Monoclinic HfTaSi4 from first principles

HfTaSi4 was built from HfTiSi4 (P21/m; itself made from TiSi2 by substitution) by replacing Ti by Ta.

We optimised the atoms and lattice with plane-wave PBEsol, keeping the symmetry. For comparison we relaxed it with the machine-learned potential PET-MAD-S 1.6.

Computing times, on virtual CPUs of a shared Intel Xeon (Granite Rapids) server
Method | k-points | One run
PBEsol | 5×9×5 | 2 min on 1 CPU
r2SCAN | 5×9×5 | 3.4 min on 2 CPUs
PET-MAD-S 1.6 | n/a | under 1 s on 1 CPU
One run is the wall time to compute the 12-atom cell from scratch, at fixed geometry with those k-points, plus any analysis of its bands, orbitals and charges, which differs between methods.

The density of states is a broadened average over interpolated bands, and can be 20% or more from the value at the Fermi level itself.

The crystal is monoclinic, P21/m (No. 11), with a = 7.208 Å, b = 3.611 Å, c = 7.247 Å, β = 104.5°. Its sites are Si 2e (0.033, 3/4, 0.115), 2e (0.126, 1/4, 0.498), 2e (0.525, 3/4, 0.116), 2e (0.624, 1/4, 0.502); Ta 2e (0.306, 1/4, 0.215); Hf 2e (0.802, 1/4, 0.209).

Formation energy (eV/atom): PBEsol gives −0.499, PET-MAD-S 1.6 gives −0.437
Volume per atom (Å³): PBEsol gives 15.22, PET-MAD-S 1.6 gives 15.32
Bulk modulus (GPa): PET-MAD-S 1.6 gives 147
Density of states within 0.4 eV of E_F (states/eV per atom): PBEsol gives 0.40

It has no band gap in PBEsol, and the states at the Fermi level are mainly Ta d, Si p and Hf d.

At 0 K, PET-MAD-S 1.6 finds no imaginary vibration in a supercell of 24 atoms.